Magnetic moments of Na2WMn3O8 (C2/c)

The starting structure is that of Li2V3WO8 (C2/c), with V replaced by Mn, and Li replaced by Na.

Method
VASP relaxed the atoms and the lattice in PBE+U, with PBE PAW potentials (O, Na_pv, Mn_pv, W_sv), a 520 eV cutoff, Gaussian smearing of 0.05 eV, U = 3.9 eV on Mn d, U = 6.2 eV on W d and 4×4×2 k-points along the computed cell's own vectors. r2SCAN was run once at that geometry, with no U, from the same starting spins. The spins are collinear and spin–orbit coupling is left out, so no moment has an orbital part. An atom's moment is the part within a sphere round it, so the atoms' moments needn't add up to the cell's. In a test, such moments on V to Ni lay typically 0.2 to 0.4 μB from measured ordered moments. In a test, a search of spin orders like the one below ended with antiparallel spins for three in four known antiferromagnets, and with parallel ones for seven in eight ferromagnets.

Computing times, on virtual CPUs of a shared server
Method | k-points | Work | Runs | Total CPU time
PBE+U (VASP) | 4×4×2 | 1 cell of 28 atoms, relaxed | 4 | 3.7 h
r2SCAN (VASP) | 4×4×2 | 1 cell of 28 atoms, fixed geometry | 1 | 1.7 h
A total includes any relaxation, mostly from another method's geometry, and further runs for band edges, spin states, other properties or references, whose cells and meshes can differ.

The PBE+U formation energy is against the pure elements, each relaxed by the same method but with no U on Mn or W. It includes the fitted corrections of Wang et al. (2021) that the Materials Project uses: −0.687 eV for each O, −1.668 eV for each Mn and −4.438 eV for each W. In a test on known compounds, such values lay typically 0.05 eV per atom from measured enthalpies, and over 0.18 in one case of ten. It doesn't show whether the crystal is stable against other compounds.

Structure
The crystal is monoclinic (C2/c). Its 28-atom cell in JSON:
{"lattice_angstrom": [[5.5267, -3.1415, 0.0433], [5.5267, 3.1415, 0.0433], [-3.5633, 0.0, 10.5389]], "species": ["O", "O", "O", "O", "O", "O", "O", "O", "O", "O", "O", "O", "O", "O", "O", "O", "Na", "Na", "Na", "Na", "Mn", "Mn", "Mn", "Mn", "Mn", "Mn", "W", "W"], "fractional": [[0.6702, 0.1712, 0.9033], [0.1712, 0.6702, 0.4033], [0.3298, 0.8288, 0.0967], [0.8288, 0.3298, 0.5967], [0.9388, 0.3305, 0.1016], [0.3305, 0.9388, 0.6016], [0.6529, 0.6019, 0.9099], [0.2008, 0.097, 0.3785], [0.097, 0.2008, 0.8785], [0.6019, 0.6529, 0.4099], [0.903, 0.7992, 0.1215], [0.3981, 0.3471, 0.5901], [0.3471, 0.3981, 0.0901], [0.7992, 0.903, 0.6215], [0.0612, 0.6695, 0.8984], [0.6695, 0.0612, 0.3984], [0.4694, 0.944, 0.8172], [0.944, 0.4694, 0.3172], [0.5306, 0.056, 0.1828], [0.056, 0.5306, 0.6828], [0.5, 0.5, 0.0], [0.5, 0.5, 0.5], [0.7574, 0.2426, 0.75], [0.0, 0.0, 0.5], [0.0, 0.0, 0.0], [0.2426, 0.7574, 0.25], [0.0, 0.5, 0.0], [0.5, 0.0, 0.5]]}

Spin moments in μB, in the same order of atoms:
PBE+U: −0.05 −0.05 −0.05 −0.05 0.00 0.00 0.00 0.04 0.04 0.00 0.04 0.00 0.00 0.04 0.00 0.00 0.00 0.00 0.00 0.00 3.93 3.93 4.59 3.93 3.93 4.59 0.08 0.08
r2SCAN: 0.01 0.01 0.01 0.01 0.03 0.03 0.03 0.06 0.06 0.03 0.06 0.03 0.03 0.06 0.03 0.03 0.00 0.00 0.00 0.00 3.81 3.81 4.48 3.80 3.80 4.48 0.11 0.11

Results
Property | Method and value
Net spin moment of the 28-atom cell | PBE+U gives 26.00 μB, r2SCAN gives 26.00 μB
Formation energy | PBE+U gives −2.088 eV/atom
Volume | PBE+U gives 13.10 Å³ per atom

In PBE+U the state given has parallel spins, and a gap at the computed k-points. Its spins started with sizes of 5 μB on Mn and 0.6 μB on W. The crystal was first relaxed from a start with parallel spins, and two other patterns of signs were then tried at that geometry. The first state is the one given. The nearest other had antiparallel spins that don't cancel, with a net moment of 10.00 μB for this cell, and lay 12 meV per atom of Mn above it. An order that wasn't tried may lie lower. The relaxation kept the symmetry of the atoms and their starting spins. Any distortions of under 0.02 Å were then averaged out.